Relaxed structures from a DFT study of La on Mo's site in MoSe2 (P63/mmc)

They can include metastable forms and reference structures, such as a clean host or a free molecule. Learned potentials proposed many of the starting structures, and made any amorphous part.

A periodic cell (LaMo17Se36, charge -2, net moment 1 μB), relaxed in HSE06:
54
Lattice="9.916 0 0 4.958 8.5875 0 0 0 13.0926" pbc="T T T"
Se 1.889 0.818 1.493
Se 8.045 0.833 1.494
Se 9.915 4.095 1.497
Se 4.981 0.931 1.58
Se 8.275 6.689 1.626
Se 11.554 6.719 1.583
Se 3.252 3.791 1.68
Se 6.609 3.814 1.663
Se 4.951 6.686 1.663
Mo 3.41 1.812 3.27
Mo 6.521 1.874 3.271
La 9.908 1.902 3.276
Mo 4.931 4.759 3.271
Mo 8.244 4.839 3.271
Mo 11.534 4.914 3.271
Mo 6.66 7.583 3.271
Mo 9.926 7.644 3.27
Mo 13.144 7.575 3.271
Se 3.252 3.79 4.861
Se 6.608 3.813 4.878
Se 4.951 6.685 4.88
Se 8.275 6.688 4.916
Se 4.981 0.93 4.96
Se 11.554 6.717 4.958
Se 1.894 0.816 5.05
Se 8.041 0.829 5.051
Se 9.914 4.098 5.05
Se 3.308 1.909 8.179
Se 6.612 1.909 8.178
Se 9.918 1.909 8.175
Se 4.957 4.77 8.171
Se 8.26 4.769 8.178
Se 11.572 4.771 8.177
Se 6.609 7.63 8.179
Se 9.915 7.633 8.178
Se 13.224 7.633 8.177
Mo 1.658 0.957 9.816
Mo 4.963 0.958 9.816
Mo 8.27 0.959 9.816
Mo 3.313 3.821 9.816
Mo 6.61 3.821 9.816
Mo 9.921 3.821 9.815
Mo 4.961 6.677 9.816
Mo 8.266 6.681 9.816
Mo 11.574 6.683 9.815
Se 3.308 1.909 11.454
Se 6.613 1.909 11.455
Se 9.918 1.909 11.456
Se 4.958 4.769 11.46
Se 8.261 4.769 11.453
Se 11.572 4.771 11.453
Se 6.609 7.63 11.453
Se 9.916 7.631 11.453
Se 13.224 7.632 11.453

A periodic cell (LaMo17Se36, charge -3), relaxed in HSE06:
54
Lattice="9.916 0 0 4.958 8.5875 0 0 0 13.0926" pbc="T T T"
Se 1.882 0.841 1.489
Se 8.057 0.838 1.49
Se 9.931 4.071 1.491
Se 4.973 0.947 1.606
Se 8.29 6.695 1.629
Se 11.568 6.698 1.611
Se 3.306 3.818 1.671
Se 6.636 3.82 1.663
Se 4.973 6.703 1.665
Mo 3.385 1.865 3.273
Mo 6.543 1.88 3.272
La 9.916 1.904 3.27
Mo 4.974 4.781 3.273
Mo 8.275 4.844 3.272
Mo 11.57 4.856 3.272
Mo 6.681 7.603 3.273
Mo 9.931 7.643 3.273
Mo 13.164 7.588 3.274
Se 4.973 0.946 4.939
Se 3.306 3.818 4.874
Se 6.637 3.819 4.88
Se 4.973 6.702 4.883
Se 8.29 6.694 4.917
Se 11.568 6.696 4.935
Se 1.883 0.841 5.056
Se 8.055 0.835 5.058
Se 9.932 4.07 5.055
Se 3.321 1.918 8.18
Se 6.624 1.918 8.18
Se 9.931 1.918 8.176
Se 4.971 4.78 8.172
Se 8.273 4.779 8.179
Se 11.584 4.779 8.178
Se 6.622 7.64 8.18
Se 9.928 7.642 8.178
Se 13.237 7.642 8.178
Mo 1.671 0.965 9.819
Mo 4.975 0.966 9.82
Mo 8.281 0.966 9.819
Mo 3.326 3.83 9.819
Mo 6.623 3.829 9.819
Mo 9.933 3.83 9.819
Mo 4.974 6.686 9.819
Mo 8.278 6.689 9.819
Mo 11.586 6.69 9.818
Se 3.32 1.918 11.46
Se 6.626 1.917 11.46
Se 9.931 1.917 11.461
Se 4.972 4.778 11.466
Se 8.274 4.778 11.458
Se 11.585 4.78 11.458
Se 6.622 7.639 11.458
Se 9.929 7.639 11.459
Se 13.236 7.64 11.457

A periodic cell (LaMo17Se36, charge +1), relaxed in DD-RSH-CAM:
54
Lattice="9.916 0 0 4.958 8.5875 0 0 0 13.0926" pbc="T T T"
Se 1.978 0.78 1.513
Se 7.985 0.792 1.525
Se 9.931 4.184 1.511
Se 4.981 0.932 1.56
Se 8.324 6.715 1.619
Se 11.558 6.715 1.565
Se 3.245 3.784 1.683
Se 6.643 3.811 1.7
Se 4.967 6.704 1.703
La 9.947 1.926 3.203
Mo 3.481 1.839 3.301
Mo 6.466 1.835 3.296
Mo 4.921 4.743 3.299
Mo 8.272 4.914 3.289
Mo 11.594 4.957 3.301
Mo 13.088 7.545 3.301
Mo 6.738 7.566 3.292
Mo 9.95 7.655 3.298
Se 3.251 3.787 4.915
Se 6.65 3.812 4.887
Se 4.972 6.71 4.887
Se 1.911 0.818 5.017
Se 8.049 0.829 5.003
Se 4.984 0.933 5.036
Se 9.928 4.115 5.017
Se 8.319 6.712 4.975
Se 11.556 6.715 5.032
Se 3.317 1.912 8.173
Se 6.625 1.913 8.171
Se 9.93 1.913 8.17
Se 4.97 4.777 8.167
Se 8.275 4.775 8.172
Se 11.581 4.776 8.171
Se 6.623 7.642 8.174
Se 9.93 7.641 8.173
Se 13.234 7.641 8.171
Mo 1.669 0.967 9.81
Mo 4.976 0.967 9.805
Mo 8.282 0.966 9.806
Mo 3.324 3.829 9.803
Mo 6.626 3.828 9.804
Mo 9.934 3.828 9.804
Mo 4.975 6.689 9.801
Mo 8.28 6.691 9.803
Mo 11.587 6.691 9.803
Se 3.32 1.92 11.44
Se 6.622 1.918 11.44
Se 9.927 1.919 11.445
Se 4.97 4.778 11.441
Se 8.273 4.78 11.437
Se 11.582 4.781 11.438
Se 6.62 7.637 11.438
Se 9.929 7.641 11.438
Se 13.235 7.639 11.439

A periodic cell (LaMo17Se36, net moment 1 μB), relaxed in DD-RSH-CAM:
54
Lattice="9.916 0 0 4.958 8.5875 0 0 0 13.0926" pbc="T T T"
Se 1.912 0.801 1.497
Se 8.012 0.808 1.499
Se 9.911 4.119 1.509
Se 4.961 0.933 1.58
Se 8.301 6.702 1.578
Se 11.544 6.696 1.574
Se 3.281 3.807 1.661
Se 6.635 3.812 1.663
Se 4.961 6.712 1.663
Mo 3.409 1.846 3.27
Mo 6.509 1.852 3.27
La 9.907 1.89 3.269
Mo 4.952 4.77 3.27
Mo 8.26 4.906 3.272
Mo 11.559 4.895 3.271
Mo 6.726 7.561 3.268
Mo 9.915 7.632 3.27
Mo 13.108 7.564 3.27
Se 3.282 3.805 4.88
Se 6.634 3.81 4.878
Se 4.963 6.713 4.877
Se 1.914 0.8 5.039
Se 8.014 0.808 5.039
Se 4.962 0.932 4.96
Se 9.912 4.114 5.034
Se 8.301 6.702 4.963
Se 11.545 6.695 4.967
Se 3.307 1.91 8.181
Se 6.61 1.91 8.181
Se 9.917 1.908 8.177
Se 4.958 4.771 8.175
Se 8.26 4.771 8.181
Se 11.571 4.771 8.179
Se 6.609 7.632 8.183
Se 9.917 7.635 8.182
Se 13.223 7.633 8.18
Mo 1.658 0.959 9.817
Mo 4.963 0.96 9.816
Mo 8.27 0.96 9.816
Mo 3.313 3.823 9.816
Mo 6.612 3.822 9.816
Mo 9.921 3.821 9.815
Mo 4.962 6.68 9.815
Mo 8.267 6.683 9.816
Mo 11.575 6.683 9.815
Se 8.261 4.771 11.449
Se 3.307 1.911 11.452
Se 6.611 1.91 11.452
Se 9.916 1.91 11.454
Se 4.958 4.771 11.457
Se 11.571 4.772 11.451
Se 6.609 7.631 11.45
Se 9.917 7.634 11.45
Se 13.223 7.633 11.451

A periodic cell (LaMo17Se36, charge -1, net moment 2 μB), relaxed in DD-RSH-CAM:
54
Lattice="9.916 0 0 4.958 8.5875 0 0 0 13.0926" pbc="T T T"
Se 1.901 0.811 1.498
Se 8.022 0.816 1.503
Se 9.917 4.111 1.502
Se 4.964 0.931 1.574
Se 8.296 6.702 1.593
Se 11.548 6.702 1.578
Se 3.274 3.801 1.671
Se 6.636 3.807 1.668
Se 4.959 6.703 1.665
Mo 3.414 1.838 3.27
Mo 6.501 1.849 3.271
La 9.92 1.909 3.268
Mo 4.951 4.765 3.271
Mo 8.258 4.896 3.272
Mo 11.563 4.904 3.271
Mo 6.708 7.564 3.269
Mo 9.922 7.64 3.271
Mo 13.122 7.567 3.27
Se 3.274 3.8 4.871
Se 6.635 3.806 4.873
Se 4.96 6.703 4.875
Se 8.295 6.703 4.948
Se 1.901 0.812 5.038
Se 8.024 0.816 5.036
Se 4.963 0.93 4.967
Se 9.916 4.107 5.04
Se 11.55 6.702 4.964
Se 3.307 1.911 8.18
Se 6.61 1.91 8.18
Se 9.917 1.909 8.176
Se 4.958 4.771 8.173
Se 8.26 4.771 8.18
Se 11.571 4.771 8.179
Se 6.609 7.632 8.18
Se 9.915 7.635 8.18
Se 13.223 7.633 8.179
Mo 1.657 0.958 9.816
Mo 4.962 0.959 9.816
Mo 8.269 0.959 9.816
Mo 3.313 3.822 9.816
Mo 6.61 3.822 9.816
Mo 9.92 3.821 9.815
Mo 4.961 6.678 9.815
Mo 8.266 6.683 9.816
Mo 11.574 6.683 9.815
Se 3.306 1.91 11.453
Se 6.611 1.91 11.453
Se 9.917 1.909 11.455
Se 4.959 4.77 11.458
Se 8.26 4.77 11.45
Se 11.572 4.771 11.451
Se 6.609 7.631 11.451
Se 9.917 7.632 11.451
Se 13.223 7.632 11.451

A periodic cell (LaMo17Se36, charge -2, net moment 1 μB), relaxed in DD-RSH-CAM:
54
Lattice="9.916 0 0 4.958 8.5875 0 0 0 13.0926" pbc="T T T"
Se 1.894 0.816 1.487
Se 8.041 0.831 1.489
Se 9.915 4.101 1.491
Se 4.981 0.93 1.577
Se 8.275 6.689 1.625
Se 11.553 6.719 1.58
Se 3.251 3.79 1.68
Se 6.61 3.813 1.665
Se 4.951 6.688 1.665
Mo 3.411 1.81 3.27
Mo 6.52 1.869 3.27
La 9.911 1.904 3.276
Mo 4.929 4.758 3.271
Mo 8.248 4.841 3.271
Mo 11.533 4.916 3.271
Mo 6.663 7.586 3.271
Mo 9.926 7.643 3.27
Mo 13.14 7.577 3.271
Se 3.251 3.789 4.861
Se 6.61 3.812 4.876
Se 4.951 6.687 4.878
Se 8.276 6.689 4.916
Se 4.981 0.929 4.964
Se 11.554 6.718 4.962
Se 1.899 0.813 5.057
Se 8.037 0.827 5.056
Se 9.915 4.104 5.056
Se 3.308 1.909 8.178
Se 6.612 1.909 8.178
Se 9.918 1.909 8.174
Se 4.957 4.77 8.17
Se 8.259 4.769 8.177
Se 11.572 4.771 8.177
Se 6.608 7.63 8.178
Se 9.915 7.633 8.177
Se 13.224 7.633 8.176
Mo 1.658 0.957 9.816
Mo 4.963 0.958 9.816
Mo 8.27 0.959 9.816
Mo 3.313 3.821 9.816
Mo 6.61 3.821 9.816
Mo 9.921 3.821 9.815
Mo 4.961 6.677 9.816
Mo 8.265 6.681 9.816
Mo 11.574 6.683 9.815
Se 3.308 1.909 11.455
Se 6.613 1.909 11.456
Se 9.918 1.909 11.457
Se 4.958 4.769 11.462
Se 8.26 4.769 11.453
Se 11.572 4.771 11.454
Se 6.608 7.63 11.454
Se 9.915 7.631 11.454
Se 13.224 7.632 11.454

A periodic cell (LaMo17Se36, charge -3), relaxed in DD-RSH-CAM:
54
Lattice="9.916 0 0 4.958 8.5875 0 0 0 13.0926" pbc="T T T"
Se 1.888 0.839 1.484
Se 8.053 0.836 1.484
Se 9.931 4.077 1.486
Se 4.973 0.946 1.604
Se 8.29 6.695 1.628
Se 11.568 6.699 1.609
Se 3.305 3.817 1.673
Se 6.638 3.819 1.664
Se 4.973 6.705 1.666
Mo 3.385 1.861 3.273
Mo 6.543 1.876 3.271
La 9.916 1.904 3.27
Mo 4.974 4.781 3.273
Mo 8.278 4.845 3.272
Mo 11.566 4.859 3.272
Mo 6.684 7.605 3.274
Mo 9.931 7.643 3.273
Mo 13.161 7.59 3.274
Se 4.974 0.945 4.941
Se 3.304 3.817 4.872
Se 6.638 3.818 4.879
Se 4.972 6.704 4.883
Se 8.29 6.694 4.918
Se 11.568 6.697 4.937
Se 1.888 0.838 5.061
Se 8.051 0.832 5.063
Se 9.932 4.076 5.059
Se 3.321 1.918 8.179
Se 6.624 1.918 8.179
Se 9.931 1.917 8.176
Se 4.971 4.78 8.17
Se 8.273 4.779 8.178
Se 11.584 4.779 8.177
Se 6.621 7.639 8.179
Se 9.928 7.642 8.178
Se 13.236 7.642 8.177
Mo 1.671 0.965 9.819
Mo 4.975 0.966 9.82
Mo 8.282 0.966 9.819
Mo 3.326 3.83 9.819
Mo 6.622 3.83 9.819
Mo 9.933 3.83 9.819
Mo 4.974 6.685 9.819
Mo 8.278 6.689 9.819
Mo 11.586 6.69 9.818
Se 3.32 1.917 11.461
Se 6.625 1.917 11.461
Se 9.931 1.917 11.462
Se 4.972 4.778 11.467
Se 8.273 4.778 11.458
Se 11.585 4.779 11.459
Se 6.622 7.639 11.459
Se 9.929 7.639 11.46
Se 13.236 7.64 11.458

A periodic cell (LaMo17Se36, atomic moments summing to 0.9 μB), relaxed in r2SCAN+rVV10:
54
Lattice="9.916 0 0 4.958 8.5875 0 0 0 13.0926" pbc="T T T"
Se 1.877 0.823 1.493
Se 8.043 0.828 1.489
Se 9.915 4.071 1.508
Se 4.96 0.939 1.564
Se 3.283 3.808 1.637
Se 6.633 3.813 1.64
Se 4.961 6.713 1.641
Se 8.298 6.697 1.567
Se 11.547 6.694 1.556
Mo 3.406 1.856 3.27
Mo 6.509 1.859 3.269
La 9.92 1.895 3.268
Mo 4.952 4.772 3.27
Mo 8.262 4.898 3.271
Mo 11.567 4.895 3.271
Mo 6.723 7.564 3.268
Mo 9.922 7.636 3.27
Mo 13.111 7.564 3.27
Se 3.284 3.807 4.904
Se 6.632 3.811 4.9
Se 4.963 6.713 4.898
Se 1.878 0.823 5.043
Se 8.044 0.828 5.049
Se 4.962 0.937 4.976
Se 9.915 4.068 5.036
Se 8.298 6.698 4.973
Se 11.549 6.694 4.985
Se 3.306 1.91 8.16
Se 6.61 1.91 8.161
Se 9.917 1.907 8.156
Se 4.958 4.771 8.153
Se 8.259 4.77 8.16
Se 11.571 4.77 8.159
Se 6.608 7.631 8.162
Se 9.916 7.635 8.162
Se 13.223 7.632 8.16
Mo 1.656 0.958 9.817
Mo 4.961 0.96 9.816
Mo 8.267 0.959 9.816
Mo 3.311 3.822 9.816
Mo 6.61 3.822 9.816
Mo 9.919 3.82 9.815
Mo 4.96 6.678 9.815
Mo 8.265 6.681 9.816
Mo 11.573 6.682 9.816
Se 3.306 1.911 11.473
Se 6.61 1.911 11.472
Se 9.915 1.909 11.476
Se 4.957 4.771 11.479
Se 8.261 4.77 11.47
Se 11.57 4.771 11.471
Se 6.607 7.63 11.471
Se 9.916 7.633 11.471
Se 13.223 7.632 11.471
